Crystal record: PdNb2S4TeSe (Cm)

This crystal was modelled from PdNb2S4Se2 (C2/m) by replacing 50% of the Se by Te in an ordered pattern.

Method
We optimised the atoms and lattice with plane-wave r2SCAN+D3(BJ) in our DFT code, keeping the symmetry. For comparison we relaxed it with the hybrid HSE06+D3(BJ) (our DFT code) and rVV10 (our DFT code).

Computing times, on virtual CPUs of a shared AMD EPYC server
Method | k-points | One run
r2SCAN+D3(BJ) (our DFT code) | 9×9×9 | 3.3 min on 2 CPUs
rVV10 (our DFT code) | 9×9×9 | 3.4 min on 1 CPU
MGGAC (VASP) | 9×9×9 | not given
r2SCAN (VASP) | 9×9×9 | not given
HSE06+D3(BJ) (our DFT code) | 9×9×9 | 1.8 min on 16 CPUs
One run is the wall time to compute the 9-atom cell from scratch, at fixed geometry with those k-points, plus any analysis of its bands, orbitals and charges, which differs between methods.

The formation energy's elemental references include the S8 molecule. HSE06+D3(BJ) (our DFT code): In tests on layered crystals, this functional made a layer's own lattice about 1% too small, and put the layers about 3% too close. HSE06+D3(BJ) tends to make a metal's bands too wide and its moments too large, so a GGA is often nearer to measurement. The density of states is a broadened average over interpolated bands, and can be 20% or more from the value at the Fermi level itself.

Structure
data_PdNb2S4TeSe
_symmetry_space_group_name_H-M 'Cm'
_symmetry_Int_Tables_number 8
_cell_length_a 12.526
_cell_length_b 3.32
_cell_length_c 10.01
_cell_angle_alpha 90
_cell_angle_beta 114.76
_cell_angle_gamma 90
loop_
_atom_site_label
_atom_site_fract_x
_atom_site_fract_y
_atom_site_fract_z
S1 0.7971 0 0.8776
S2 0.206 0 0.1266
S3 0.6667 0 0.5473
S4 0.3248 0 0.4506
Te1 0.0091 0 0.7473
Se1 0.0035 0 0.2514
Nb1 0.6761 0 0.292
Nb2 0.3144 0 0.704
Pd1 0.0022 0 0.0032

Stability
At 0 K, r2SCAN+D3(BJ) finds no imaginary vibration at the zone centre.

Properties
Formation energy (eV/atom): r2SCAN+D3(BJ) gives −0.918, HSE06+D3(BJ) gives −0.934, rVV10 gives −0.807
Volume per atom (Å³): r2SCAN+D3(BJ) gives 21.00, HSE06+D3(BJ) gives 19.39, rVV10 gives 21.81
Bulk modulus (GPa): rVV10 gives 40
Density of states within 0.4 eV of E_F (states/eV per atom): r2SCAN+D3(BJ) gives 0.16, HSE06+D3(BJ) gives 0.12, rVV10 gives 0.20
Shear modulus (GPa): rVV10 gives 19

It has no band gap in r2SCAN+D3(BJ). It has none in HSE06+D3(BJ) either.